Relaxed structures: Mn5Ni

In Mn5Ni, every Ni atom was replaced by Fe or Ir. Each began in the structure of Mn5Ni, and the atoms and the lattice relaxed within its symmetry.

Mn5Fe (Amm2), relaxed in PBEsol (VASP):
{"group": "Amm2", "cell": {"a": 3.927, "b": 2.448, "c": 12.747}, "sites": [["Fe", "2b", 0.5, 0, 0.2226], ["Mn", "2a", 0, 0, 0.0005], ["Mn", "2a", 0, 0, 0.3346], ["Mn", "2a", 0, 0, 0.6683], ["Mn", "2b", 0.5, 0, 0.5581], ["Mn", "2b", 0.5, 0, 0.8889]]}

Mn5Ir (Amm2), relaxed in PBEsol (VASP):
{"group": "Amm2", "cell": {"a": 3.997, "b": 2.543, "c": 13.009}, "sites": [["Ir", "2b", 0.5, 0, 0.7771], ["Mn", "2a", 0, 0, 0.3376], ["Mn", "2a", 0, 0, 0.6589], ["Mn", "2a", 0, 0, 0.999], ["Mn", "2b", 0.5, 0, 0.1062], ["Mn", "2b", 0.5, 0, 0.4481]]}

Mn5Ir (Amm2), held on the lattice of Mn5Ni, relaxed in r2SCAN (VASP):
{"group": "Amm2", "cell": {"a": 3.937, "b": 2.449, "c": 12.915}, "sites": [["Ir", "2b", 0.5, 0, 0.2238], ["Mn", "2a", 0, 0, 0.0002], ["Mn", "2a", 0, 0, 0.3406], ["Mn", "2a", 0, 0, 0.661], ["Mn", "2b", 0.5, 0, 0.5526], ["Mn", "2b", 0.5, 0, 0.8949]]}

Mn5Ir (Amm2), held on the lattice of Mn5Ni, relaxed in PBEsol (VASP):
{"group": "Amm2", "cell": {"a": 3.923, "b": 2.446, "c": 12.849}, "sites": [["Ir", "2b", 0.5, 0, 0.2237], ["Mn", "2a", 0, 0, 0.0004], ["Mn", "2a", 0, 0, 0.3404], ["Mn", "2a", 0, 0, 0.6614], ["Mn", "2b", 0.5, 0, 0.5524], ["Mn", "2b", 0.5, 0, 0.8947]]}
